Trigonal Ag3Zn2 from first principles

The starting structure is that of Ag (Fm-3m), with 2/5 of the Ag replaced by Zn in one ordered arrangement.

PBE: plane-wave DFT (VASP), gave the structure
PET-MAD-S 1.6: machine-learned potential, relaxed for itself

Computing times, on virtual CPUs of a shared server
Method | k-points | One run
PBE (VASP) | 13×13×13 | 3 min on 1 CPU
r2SCAN (VASP) | 13×13×13 | 4.2 min on 8 CPUs
PET-MAD-S 1.6 | n/a | under 1 s on 1 CPU
One run is the wall time to compute the 5-atom cell from scratch, at fixed geometry with those k-points, plus any analysis of its bands, orbitals and charges, which differs between methods.

The density of states is a broadened average over interpolated bands, and can be 20% or more from the value at the Fermi level itself.

Formation energy (eV/atom): PBE gives −0.009, PET-MAD-S 1.6 gives 0.004
Volume per atom (Å³): PBE gives 16.83, PET-MAD-S 1.6 gives 16.23
Bulk modulus (GPa): PET-MAD-S 1.6 gives 87
Density of states at E_F (states/eV per atom): PBE gives 0.26

It has no band gap in PBE. With 18×18×18 k-points in place of 13×13×13, PBE gives a density of states at E_F of 0.32 states/eV per atom. Local-orbital PBEsol in the program SIESTA disagrees on the bulk modulus, giving 130 GPa.

At 0 K, local-orbital PBEsol in the program SIESTA finds no imaginary vibration at the zone centre.

The crystal is trigonal, R-3m (No. 166, hexagonal axes), with a = 2.911 Å, c = 34.402 Å. Its sites are Zn 6c (0, 0, 0.3016); Ag 6c (0, 0, 0.0963), 3b (0, 0, 1/2).